Relaxed structures: Ga2AlN3

Biaxial strain was applied to Ga2AlN3 in the (10-10) plane. Positive strain is tensile. The atoms and the rest of the lattice relaxed, so that the only stress is the imposed one.

Ga2AlN3 (P3m1), -1.6% biaxial strain in the (10-10) plane, relaxed in PBEsol (VASP):
{"group": "Cm", "cell": {"a": 5.528, "b": 3.108, "c": 15.121, "beta": 90.0}, "sites": [["Al", "2a", 0.1661, 0.5, 0.496], ["Al", "2a", 0.3343, 0, 0.3349], ["Ga", "2a", 0.1657, 0.5, 0.8312], ["Ga", "2a", 0.1657, 0.5, 0.1699], ["Ga", "2a", 0.3341, 0, 0.662], ["Ga", "2a", 0.3341, 0, 0.0004], ["N", "2a", 0.1638, 0.5, 0.6203], ["N", "2a", 0.1639, 0.5, 0.9593], ["N", "2a", 0.1644, 0.5, 0.2983], ["N", "2a", 0.3359, 0, 0.7901], ["N", "2a", 0.336, 0, 0.1286], ["N", "2a", 0.336, 0, 0.459]]}

Ga2AlN3 (P3m1), -0.8% biaxial strain in the (10-10) plane, relaxed in PBEsol (VASP):
{"group": "Cm", "cell": {"a": 5.499, "b": 3.133, "c": 15.244, "beta": 90.0}, "sites": [["Al", "2a", 0.1664, 0.5, 0.4963], ["Al", "2a", 0.3338, 0, 0.335], ["Ga", "2a", 0.1662, 0.5, 0.8314], ["Ga", "2a", 0.1662, 0.5, 0.17], ["Ga", "2a", 0.3337, 0, 0.6623], ["Ga", "2a", 0.3337, 0, 0.0006], ["N", "2a", 0.1653, 0.5, 0.6201], ["N", "2a", 0.1653, 0.5, 0.9591], ["N", "2a", 0.1655, 0.5, 0.298], ["N", "2a", 0.3346, 0, 0.7899], ["N", "2a", 0.3346, 0, 0.1283], ["N", "2a", 0.3347, 0, 0.4588]]}

Ga2AlN3 (P3m1), +0.8% biaxial strain in the (10-10) plane, relaxed in PBEsol (VASP):
{"group": "Cm", "cell": {"a": 5.443, "b": 3.184, "c": 15.49, "beta": 90.0}, "sites": [["Al", "2a", 0.1671, 0.5, 0.3353], ["Al", "2a", 0.3331, 0, 0.4968], ["Ga", "2a", 0.167, 0.5, 0.6628], ["Ga", "2a", 0.167, 0.5, 0.001], ["Ga", "2a", 0.3329, 0, 0.8318], ["Ga", "2a", 0.3329, 0, 0.1703], ["N", "2a", 0.1679, 0.5, 0.7896], ["N", "2a", 0.1679, 0.5, 0.1279], ["N", "2a", 0.168, 0.5, 0.4584], ["N", "2a", 0.332, 0, 0.9588], ["N", "2a", 0.332, 0, 0.6199], ["N", "2a", 0.3322, 0, 0.2975]]}

Ga2AlN3 (P3m1), +1.6% biaxial strain in the (10-10) plane, relaxed in PBEsol (VASP):
{"group": "Cm", "cell": {"a": 5.417, "b": 3.209, "c": 15.613, "beta": 90.0}, "sites": [["Al", "2a", 0.1675, 0.5, 0.3355], ["Al", "2a", 0.3329, 0, 0.497], ["Ga", "2a", 0.1673, 0.5, 0.663], ["Ga", "2a", 0.1674, 0.5, 0.0011], ["Ga", "2a", 0.3325, 0, 0.832], ["Ga", "2a", 0.3325, 0, 0.1704], ["N", "2a", 0.1691, 0.5, 0.7895], ["N", "2a", 0.1692, 0.5, 0.1277], ["N", "2a", 0.1692, 0.5, 0.4583], ["N", "2a", 0.3307, 0, 0.6198], ["N", "2a", 0.3307, 0, 0.9586], ["N", "2a", 0.3311, 0, 0.2973]]}

Ga2AlN3 (P3m1), +1.6% biaxial strain in the (10-10) plane, other dimensions held, relaxed in PBEsol (VASP):
{"group": "Cm", "cell": {"a": 5.47, "b": 3.209, "c": 15.613, "beta": 90.0}, "sites": [["Al", "2a", 0.1671, 0.5, 0.6646], ["Al", "2a", 0.3331, 0, 0.5031], ["Ga", "2a", 0.167, 0.5, 0.999], ["Ga", "2a", 0.167, 0.5, 0.3372], ["Ga", "2a", 0.3329, 0, 0.8298], ["Ga", "2a", 0.3329, 0, 0.1682], ["N", "2a", 0.1682, 0.5, 0.8722], ["N", "2a", 0.1682, 0.5, 0.2104], ["N", "2a", 0.1683, 0.5, 0.5416], ["N", "2a", 0.3317, 0, 0.0413], ["N", "2a", 0.3317, 0, 0.3801], ["N", "2a", 0.3319, 0, 0.7025]]}
